Hexagonal TaWMoP3 from first principles

The starting structure is that of MoP (P-6m2), with 1/3 of the Mo replaced by W and 1/3 of the Mo replaced by Ta in one ordered arrangement.

PBEsol: plane-wave DFT (VASP), gave the structure
PET-OMAD-S: machine-learned potential, relaxed for itself

Computing times, on virtual CPUs of a shared server
Method | k-points | One run
PBEsol (VASP) | 8×8×12 | not given
r2SCAN (GPAW) | 8×8×12 | 3.5 min on 4 CPUs
PET-OMAD-S | n/a | under 1 s on 1 CPU
One run is the wall time to compute the 6-atom cell from scratch, at fixed geometry with those k-points, plus any analysis of its bands, orbitals and charges, which differs between methods.

The formation energy's elemental references include orthorhombic P. The plasma energy is the unscreened one, from the bands' slopes on the Fermi surface, which was sampled on a fine grid of its own, and not on the k-mesh. It is not the plasmon's energy, which is shifted by transitions between bands. Among metals that have been measured, Drude fits to optical data mostly come within 10% of such values for simple and noble metals. They are up to about 40% lower for transition metals and their compounds, and lower still for strongly correlated ones. The mean over directions is a root mean square. Spin-orbit coupling can matter with Ta and W: in tests on metals with 5d elements, it lowered the plasma energy by 5% typically and 17% at most. The product ρλ of resistivity and mean free path follows from the Fermi surface alone, which was sampled on a fine grid of its own, and not on the k-mesh. It assumes one mean free path λ for all electrons, and gives neither ρ nor λ by itself. The smaller it is, the less resistivity a thin film's or wire's surfaces add. As a guide to real films it is rough: among metals that have been measured, fits to resistivity against thickness match it for some, and are larger for most, at times tenfold. The mean over directions is a harmonic one. Spin-orbit coupling can matter with Ta and W: in tests on W and Pt, it raised ρλ by 10 to 25%.

The crystal is hexagonal (P-6). Its primitive cell in fractional coordinates:
a, b, c = 5.621, 5.621, 3.208 Å; α, β, γ = 90°, 90°, 120°
P 0.3328 0.326 0.5
P 0.674 0.0068 0.5
P 0.9932 0.6672 0.5
Mo 0 0 0
Ta 0.3333 0.6667 0
W 0.6667 0.3333 0

At 0 K, PET-OMAD-S finds no imaginary vibration in a supercell of 12 atoms.

Formation energy (eV/atom): PBEsol gives −0.759, PET-OMAD-S gives −0.766
Volume per atom (Å³): PBEsol gives 14.63, PET-OMAD-S gives 14.57
Drude plasma energy (mean over directions), in eV: PBEsol gives 3.69
Resistivity times mean free path, ρλ (mean over directions), in 10⁻¹⁶ Ω m²: PBEsol gives 19.0

It has no band gap in PBEsol, and the states at the Fermi level are mainly Mo d, W d and Ta d.